Relaxed structures: CdSe

In CdSe, every Cd atom was replaced by Zn, Hg or Pb. Each began in the structure of CdSe, and the atoms and the lattice relaxed within its symmetry.

HgSe (P63mc), relaxed in LDA (SIESTA):
{"group": "P6_3mc", "cell": {"a": 4.318, "c": 6.836}, "sites": [["Hg", "2b", "1/3", "2/3", 0.0053], ["Se", "2b", "1/3", "2/3", 0.6188]]}

PbSe (P63/mmc), relaxed in PBE (VASP):
{"group": "P6_3/mmc", "cell": {"a": 5.209, "c": 6.262}, "sites": [["Pb", "2d", "1/3", "2/3", 0.75], ["Se", "2c", "1/3", "2/3", 0.25]]}

PbSe (P63/mmc), relaxed in LDA (SIESTA):
{"group": "P6_3/mmc", "cell": {"a": 5.099, "c": 6.119}, "sites": [["Pb", "2d", "1/3", "2/3", 0.75], ["Se", "2c", "1/3", "2/3", 0.25]]}

HgSe (P63mc), held on the lattice of CdSe, relaxed in LDA (SIESTA):
{"group": "P6_3mc", "cell": {"a": 4.244, "c": 6.905}, "sites": [["Hg", "2b", "1/3", "2/3", 0.0015], ["Se", "2b", "1/3", "2/3", 0.6226]]}
